Relaxed structures: ZrTa3Ga2

In ZrTa3Ga2, every Ga atom was replaced by Al, Zn, Ge or Sn. Each began in the structure of ZrTa3Ga2, and the atoms and the lattice relaxed within its symmetry.

ZrTa3Ga2 (Fmm2), relaxed in PBEsol (GPAW):
{"group": "Fmm2", "cell": {"a": 5.159, "b": 9.026, "c": 8.911}, "sites": [["Ga", "8b", 0.25, 0.25, 0.4026], ["Ta", "4a", 0, 0, 0.3133], ["Ta", "8c", 0, 0.1538, 0.654], ["Zr", "4a", 0, 0, 0.0015]]}

ZrTa3Al2 (Fmm2), relaxed in PBEsol (GPAW):
{"group": "Fmm2", "cell": {"a": 5.163, "b": 9.13, "c": 8.971}, "sites": [["Al", "8b", 0.25, 0.25, 0.4017], ["Ta", "4a", 0, 0, 0.3144], ["Ta", "8c", 0, 0.1534, 0.6532], ["Zr", "4a", 0, 0, 0.0038]]}

ZrTa3Zn2 (Fmm2), relaxed in PBEsol (GPAW):
{"group": "Fmm2", "cell": {"a": 5.009, "b": 9.019, "c": 8.976}, "sites": [["Ta", "4a", 0, 0, 0.3084], ["Ta", "8c", 0, 0.1534, 0.6556], ["Zn", "8b", 0.25, 0.25, 0.4031], ["Zr", "4a", 0, 0, 0.0023]]}

ZrTa3Ge2 (Fmm2), relaxed in PBEsol (GPAW):
{"group": "Fmm2", "cell": {"a": 5.242, "b": 8.913, "c": 8.813}, "sites": [["Ge", "8b", 0.25, 0.25, 0.4028], ["Ta", "4a", 0, 0, 0.3176], ["Ta", "8c", 0, 0.1572, 0.6538], ["Zr", "4a", 0, 0, 0.9973]]}

ZrTa3Sn2 (Fmm2), relaxed in PBEsol (GPAW):
{"group": "Fmm2", "cell": {"a": 5.641, "b": 9.414, "c": 8.96}, "sites": [["Sn", "8b", 0.25, 0.25, 0.401], ["Ta", "4a", 0, 0, 0.3182], ["Ta", "8c", 0, 0.1399, 0.6517], ["Zr", "4a", 0, 0, 0.0043]]}

ZrTa3Al2 (Fmm2), held on the lattice of ZrTa3Ga2, relaxed in r2SCAN (VASP):
{"group": "Fmm2", "cell": {"a": 5.167, "b": 9.078, "c": 8.96}, "sites": [["Al", "8b", 0.25, 0.25, 0.4017], ["Ta", "4a", 0, 0, 0.3142], ["Ta", "8c", 0, 0.1546, 0.6533], ["Zr", "4a", 0, 0, 0.0038]]}

ZrTa3Al2 (Fmm2), held on the lattice of ZrTa3Ga2, relaxed in PBEsol (GPAW):
{"group": "Fmm2", "cell": {"a": 5.159, "b": 9.026, "c": 8.911}, "sites": [["Al", "8b", 0.25, 0.25, 0.4017], ["Ta", "4a", 0, 0, 0.3139], ["Ta", "8c", 0, 0.1538, 0.6531], ["Zr", "4a", 0, 0, 0.0043]]}
